Relaxed structures: Ta4MoC5

In Ta4MoC5, every Mo atom was replaced by Nb or W. Each began in the structure of Ta4MoC5, and the atoms and the lattice relaxed within its symmetry.

Ta4MoC5 (R-3m), unstable to distortion according to a learned potential, relaxed in r2SCAN (VASP):
{"group": "R-3m", "cell": {"a": 3.148, "c": 38.458}, "sites": [["C", "3a", 0, 0, 0], ["C", "6c", 0, 0, 0.1995], ["C", "6c", 0, 0, 0.4008], ["Mo", "3b", 0, 0, 0.5], ["Ta", "6c", 0, 0, 0.1011], ["Ta", "6c", 0, 0, 0.2999]]}

Ta4WC5 (R-3m), relaxed in r2SCAN (VASP):
{"group": "R-3m", "cell": {"a": 3.146, "c": 38.473}, "sites": [["C", "3a", 0, 0, 0], ["C", "6c", 0, 0, 0.199], ["C", "6c", 0, 0, 0.4008], ["Ta", "6c", 0, 0, 0.1009], ["Ta", "6c", 0, 0, 0.2998], ["W", "3b", 0, 0, 0.5]]}
